Relaxed structures: MgCdZn2O4

One point defect at a time was put into MgCdZn2O4: O vacancy (next to 1 Mg and 3 Zn); O vacancy (next to 3 Mg and 1 Zn); Mg vacancy. The perfect cell has 32 atoms. Its lattice was held, and the atoms relaxed.

A neutral O vacancy (next to 1 Mg and 3 Zn) in MgCdZn2O4 (P3m1), 32-atom cell, relaxed in PBEsol (VASP):
{"group": "P3m1", "cell": {"a": 6.632, "c": 10.818}, "sites": [["Cd", "1a", 0, 0, 0.261], ["Cd", "3d", 0.003, 0.5015, 0.2555], ["Mg", "1a", 0, 0, 0.747], ["Mg", "3d", 0.5005, 0.0009, 0.7509], ["O", "1a", 0, 0, 0.4652], ["O", "1c", "2/3", "1/3", 0.1699], ["O", "1c", "2/3", "1/3", 0.6982], ["O", "3d", 0.0003, 0.5002, 0.4618], ["O", "3d", 0.0012, 0.5006, 0.9333], ["O", "3d", 0.1641, 0.3283, 0.166], ["O", "3d", 0.1664, 0.3327, 0.6996], ["Zn", "1c", "2/3", "1/3", 0.5158], ["Zn", "1c", "2/3", "1/3", 0.9897], ["Zn", "3d", 0.1604, 0.3208, 0.986], ["Zn", "3d", 0.1675, 0.3351, 0.5165]]}

A neutral O vacancy (next to 3 Mg and 1 Zn) in MgCdZn2O4 (P3m1), 32-atom cell, relaxed in PBEsol (VASP):
{"group": "P3m1", "cell": {"a": 6.632, "c": 10.818}, "sites": [["Cd", "1b", "1/3", "2/3", 0.2524], ["Cd", "3d", 0.3301, 0.165, 0.2615], ["Mg", "1b", "1/3", "2/3", 0.7501], ["Mg", "3d", 0.3419, 0.1709, 0.7457], ["O", "1a", 0, 0, 0.1663], ["O", "1b", "1/3", "2/3", 0.4584], ["O", "1b", "1/3", "2/3", 0.9325], ["O", "3d", 0.0019, 0.5009, 0.6969], ["O", "3d", 0.3274, 0.1637, 0.4662], ["O", "3d", 0.332, 0.166, 0.9271], ["O", "3d", 0.5027, 0.0054, 0.1679], ["Zn", "1a", 0, 0, 0.5438], ["Zn", "1a", 0, 0, 0.9871], ["Zn", "3d", 0.0017, 0.5009, 0.5132], ["Zn", "3d", 0.5005, 0.001, 0.988]]}

A neutral Mg vacancy in MgCdZn2O4 (P3m1), 32-atom cell, spin-polarized, relaxed in PBEsol (VASP):
{"group": "P3m1", "cell": {"a": 6.632, "c": 10.818}, "sites": [["Cd", "1a", 0, 0, 0.253], ["Cd", "3d", 0.0007, 0.5003, 0.2587], ["Mg", "3d", 0.5027, 0.0053, 0.7519], ["O", "1a", 0, 0, 0.4567], ["O", "1a", 0, 0, 0.9485], ["O", "1c", "2/3", "1/3", 0.1695], ["O", "1c", "2/3", "1/3", 0.6983], ["O", "3d", 0.1683, 0.3366, 0.1668], ["O", "3d", 0.1841, 0.3681, 0.6925], ["O", "3d", 0.5004, 0.0009, 0.9348], ["O", "3d", 0.5005, 0.001, 0.4598], ["Zn", "1c", "2/3", "1/3", 0.5166], ["Zn", "1c", "2/3", "1/3", 0.99], ["Zn", "3d", 0.1642, 0.3284, 0.519], ["Zn", "3d", 0.1655, 0.3311, 0.9852]]}
